Relaxed structures: Co2Si3

The outermost plane of Si on both faces of a (0001) film of Co2Si3 was replaced by Al or Ge. The film has 10 atoms in its cell. They relaxed, at the in-plane lattice that an earlier step gave it.

A (0001) film of Co2Si3, about 9 Å thick, relaxed in PBEsol (VASP):
10
Lattice="3.8064 0 0 -1.9032 3.2964 0 0 0 20.908" pbc="T T F"
Si 1.903 1.099 6.517
Co 0 2.198 7.421
Si 0 0 8.029
Co 1.903 1.099 8.877
Si 0 2.198 9.768
Si 1.903 1.099 11.14
Co 0 2.198 12.031
Si 0 0 12.879
Co 1.903 1.099 13.487
Si 0 2.198 14.391

A (0001) film of Co2Si3, about 9 Å thick, relaxed in r2SCAN (GPAW):
10
Lattice="3.8064 0 0 -1.9032 3.2964 0 0 0 20.908" pbc="T T F"
Si 1.903 1.099 6.508
Co 0 2.198 7.404
Si 0 0 8.012
Co 1.903 1.099 8.872
Si 0 2.198 9.768
Si 1.903 1.099 11.14
Co 0 2.198 12.036
Si 0 0 12.896
Co 1.903 1.099 13.504
Si 0 2.198 14.4

A (0001) film of Co2Si3, about 9 Å thick, relaxed in TM (VASP):
10
Lattice="3.8064 0 0 -1.9032 3.2964 0 0 0 20.908" pbc="T T F"
Si 1.903 1.099 6.52
Co 0 2.198 7.43
Si 0 0 8.049
Co 1.903 1.099 8.874
Si 0 2.198 9.772
Si 1.903 1.099 11.135
Co 0 2.198 12.034
Si 0 0 12.859
Co 1.903 1.099 13.478
Si 0 2.198 14.388

A (0001) film of Co2Si3, about 9 Å thick, with Al for the outermost Si, relaxed in PBEsol (VASP):
10
Lattice="3.8064 0 0 -1.9032 3.2964 0 0 0 20.864" pbc="T T F"
Al 1.903 1.099 6.389
Co 0 2.198 7.429
Si 0 0 7.958
Co 1.903 1.099 8.871
Si 0 2.198 9.748
Si 1.903 1.099 11.116
Co 0 2.198 11.993
Si 0 0 12.906
Co 1.903 1.099 13.435
Al 0 2.198 14.475

A (0001) film of Co2Si3, about 9 Å thick, with Al for the outermost Si, relaxed in r2SCAN (GPAW):
10
Lattice="3.8064 0 0 -1.9032 3.2964 0 0 0 20.864" pbc="T T F"
Al 1.903 1.099 6.384
Co 0 2.198 7.414
Si 0 0 7.922
Co 1.903 1.099 8.864
Si 0 2.198 9.748
Si 1.903 1.099 11.116
Co 0 2.198 12
Si 0 0 12.942
Co 1.903 1.099 13.45
Al 0 2.198 14.48

A (0001) film of Co2Si3, about 9 Å thick, with Al for the outermost Si, relaxed in TM (VASP):
10
Lattice="3.8064 0 0 -1.9032 3.2964 0 0 0 20.864" pbc="T T F"
Al 1.903 1.099 6.396
Co 0 2.198 7.435
Si 0 0 7.972
Co 1.903 1.099 8.866
Si 0 2.198 9.753
Si 1.903 1.099 11.111
Co 0 2.198 11.998
Si 0 0 12.892
Co 1.903 1.099 13.429
Al 0 2.198 14.468

A (0001) film of Co2Si3, about 9 Å thick, with Ge for the outermost Si, relaxed in PBEsol (VASP):
10
Lattice="3.8064 0 0 -1.9032 3.2964 0 0 0 20.864" pbc="T T F"
Ge 1.903 1.099 6.301
Co 0 2.198 7.451
Si 0 0 8.04
Co 1.903 1.099 8.857
Si 0 2.198 9.753
Si 1.903 1.099 11.111
Co 0 2.198 12.007
Si 0 0 12.824
Co 1.903 1.099 13.413
Ge 0 2.198 14.563

A (0001) film of Co2Si3, about 9 Å thick, with Ge for the outermost Si, relaxed in r2SCAN (GPAW):
10
Lattice="3.8064 0 0 -1.9032 3.2964 0 0 0 20.864" pbc="T T F"
Ge 1.903 1.099 6.296
Co 0 2.198 7.434
Si 0 0 8.029
Co 1.903 1.099 8.852
Si 0 2.198 9.752
Si 1.903 1.099 11.112
Co 0 2.198 12.012
Si 0 0 12.835
Co 1.903 1.099 13.43
Ge 0 2.198 14.569

A (0001) film of Co2Si3, about 9 Å thick, with Ge for the outermost Si, relaxed in r2SCAN-L (VASP):
10
Lattice="3.8064 0 0 -1.9032 3.2964 0 0 0 20.864" pbc="T T F"
Ge 1.903 1.099 6.251
Co 0 2.198 7.447
Si 0 0 8.011
Co 1.903 1.099 8.852
Si 0 2.198 9.756
Si 1.903 1.099 11.108
Co 0 2.198 12.012
Si 0 0 12.853
Co 1.903 1.099 13.417
Ge 0 2.198 14.613

A (0001) film of Co2Si3, about 9 Å thick, with Ge for the outermost Si, relaxed in TM (VASP):
10
Lattice="3.8064 0 0 -1.9032 3.2964 0 0 0 20.864" pbc="T T F"
Ge 1.903 1.099 6.314
Co 0 2.198 7.451
Si 0 0 8.06
Co 1.903 1.099 8.852
Si 0 2.198 9.756
Si 1.903 1.099 11.108
Co 0 2.198 12.012
Si 0 0 12.804
Co 1.903 1.099 13.413
Ge 0 2.198 14.55
